NiAuCu2In8 (I4/mmm)

NiAuCu2In8 was built from AuCuIn4 (P4/mmm) by replacing 50% of the Au by Ag in an ordered pattern, then replacing Ag by Ni.

Method
The geometry is from r2SCAN (our DFT code, 500 eV cutoff) under symmetry constraints. Values from the hybrid HSE06 (our DFT code), PBEsol (our DFT code) and the machine-learned potential PET-OMat-S follow a separate relaxation.

Computing times, on virtual CPUs of a shared AMD EPYC server
Method | k-points | One run
r2SCAN (our DFT code) | 5×5×5 | 57 s on 1 CPU
r2SCAN (VASP) | 5×5×5 | not given
PBEsol (our DFT code) | 5×5×5 | 38 s on 1 CPU
r2SCAN (our DFT code, second run) | 5×5×5 | 39 s on 1 CPU
MS-PBEl (VASP) | 5×5×5 | not given
HSE06 (our DFT code) | 5×5×5 | 54 s on 8 CPUs
PET-OMat-S | n/a | under 1 s on 1 CPU
One run is the wall time to compute the 12-atom cell from scratch, at fixed geometry with those k-points, plus any analysis of its bands, orbitals and charges, which differs between methods.

The properties listed below are for a state with no moment on Ni. HSE06 tends to make a metal's bands too wide and its moments too large, so a GGA is often nearer to measurement. The density of states is a broadened average over interpolated bands, and can be 20% or more from the value at the Fermi level itself.

Structure
data_NiAuCu2In8
_symmetry_space_group_name_H-M 'I4/mmm'
_symmetry_Int_Tables_number 139
_cell_length_a 6.386
_cell_length_b 6.386
_cell_length_c 12.428
_cell_angle_alpha 90
_cell_angle_beta 90
_cell_angle_gamma 90
loop_
_atom_site_label
_atom_site_fract_x
_atom_site_fract_y
_atom_site_fract_z
Cu1 0 0.5 0.25
In1 0.2598 0.2598 0.1268
Ni1 0 0 0.5
Au1 0 0 0

Stability
At 0 K, PBEsol finds no imaginary vibration at the zone centre.

Properties
Property | r2SCAN | HSE06 | PBEsol | PET-OMat-S
Formation energy (eV/atom) | −0.159 | −0.144 | −0.109 | −0.109
Volume per atom (Å³) | 21.12 | 21.35 | 20.76 | 21.98
Bulk modulus (GPa) | n/a | 71 | 78 | 59
Density of states within 0.4 eV of E_F (states/eV per atom) | 0.37 | 0.33 | 0.38 | n/a
Shear modulus (GPa) | n/a | 34 | 33 | 25
Debye temperature from elasticity (K) | n/a | 239 | 235 | 208

It has no band gap in r2SCAN. It has none in HSE06 either. With 7×7×7 k-points in place of 5×5×5, r2SCAN gives a density of states within 0.4 eV of E_F of 0.33 states/eV per atom.